Relaxed structures: Ge4STe3

The amount of In in strained Ge4STe3 was varied, by putting it in place of one Ge atom (site 3 of 4) in cells of 32, 16 and 8 atoms. In each cell the atoms and the lattice normal to the strained plane relaxed.

Ge4STe3 (Pm), under +4.5% of biaxial strain in the (010) plane ({11-20} on the underlying hexagonal axes), relaxed in rev-vdW-DF2 (VASP):
{"group": "Pm", "cell": {"a": 4.498, "b": 4.041, "c": 12.435, "beta": 93.65}, "sites": [["Ge", "1a", 0.7543, 0, 0.3497], ["Ge", "1a", 0.8218, 0, 0.8518], ["Ge", "1b", 0.2941, 0.5, 0.6383], ["Ge", "1b", 0.3049, 0.5, 0.1428], ["S", "1a", 0.6533, 0, 0.1523], ["Te", "1a", 0.7225, 0, 0.6263], ["Te", "1b", 0.1943, 0.5, 0.3699], ["Te", "1b", 0.2548, 0.5, 0.8689]]}

In substituting for Ge (site 3 of 4) in Ge4STe3 (Pm), under +4.5% of biaxial strain in the (010) plane ({11-20} on the underlying hexagonal axes), 6.25% In, relaxed in rev-vdW-DF2 (VASP):
32
Lattice="-0.5719 8.9779 0 -0.286 4.489 -8.0858 -12.149 -4.4882 0" pbc="T T T"
Te -7.871 0.897 -6.063
Ge -10.853 1.337 -6.092
Te -1.958 5.608 -6.061
Ge -4.93 5.81 -6.064
Te -2.227 10.094 -6.063
Ge -5.164 10.275 -6.059
Te -8.134 5.464 -5.994
Ge -11.053 5.923 -6.041
S -10.76 2.962 -4.06
Ge -8.329 3.385 -4.06
S -10.474 -1.526 -4.026
Te -4.83 3.244 -4.046
Ge -2.042 3.651 -4.041
Te -5.116 7.733 -4.04
Ge -8.615 7.873 -4.026
Ge -2.328 8.14 -4.045
Te -7.848 0.975 -2.092
Te -1.672 1.119 -2.025
Ge -4.644 1.321 -2.022
Ge -10.767 1.434 -2.045
Te -8.157 5.386 -2.023
Te -1.941 5.605 -2.022
Ge -11.139 5.825 -1.994
Ge -4.878 5.786 -2.027
S -10.632 -1.647 0
Te -4.499 -1.255 0
In -7.958 -1.152 0
S -10.733 3.002 0
Te -4.821 3.251 0
Ge -8.296 3.397 0
Ge -2.019 3.641 0
Ge -2.28 8.148 0

In substituting for Ge (site 3 of 4) in Ge4STe3 (Pm), under +4.5% of biaxial strain in the (010) plane ({11-20} on the underlying hexagonal axes), 12.5% In, relaxed in rev-vdW-DF2 (VASP):
16
Lattice="0.286 -4.489 4.0395 0.286 -4.489 -4.0395 12.149 4.4882 0" pbc="T T T"
Te 5.004 -3.487 -2.051
Ge 7.898 -3.177 -2.025
Ge 1.678 -3.075 -2.046
Te 10.952 1.08 -2.01
S 1.984 -6.037 0
In 4.696 -5.687 0
Te 8.335 -5.688 0
S 1.891 -1.445 0
Ge 4.345 -1.173 0
Te 8.038 -1.214 0
Ge 10.854 -0.933 0
Ge 10.56 3.579 0
Ge 7.898 -3.177 2.025
Ge 1.678 -3.075 2.046
Te 10.952 1.08 2.01
Te 5.004 -3.487 2.051

In substituting for Ge (site 3 of 4) in Ge4STe3 (Pm), under +4.5% of biaxial strain in the (010) plane ({11-20} on the underlying hexagonal axes), 25% In, relaxed in rev-vdW-DF2 (VASP):
8
Lattice="0 0 -4.0572 0.286 -4.489 0 -12.4349 0.0008 0" pbc="T T T"
Te -1.2 -3.48 -2.029
Te -7.388 -3.368 -2.029
Ge -4.481 -3.172 -2.029
Ge -10.81 -3.067 -2.029
S -10.788 -1.504 0
Te -4.338 -1.244 0
In -8.087 -1.142 0
Ge -1.504 -0.974 0
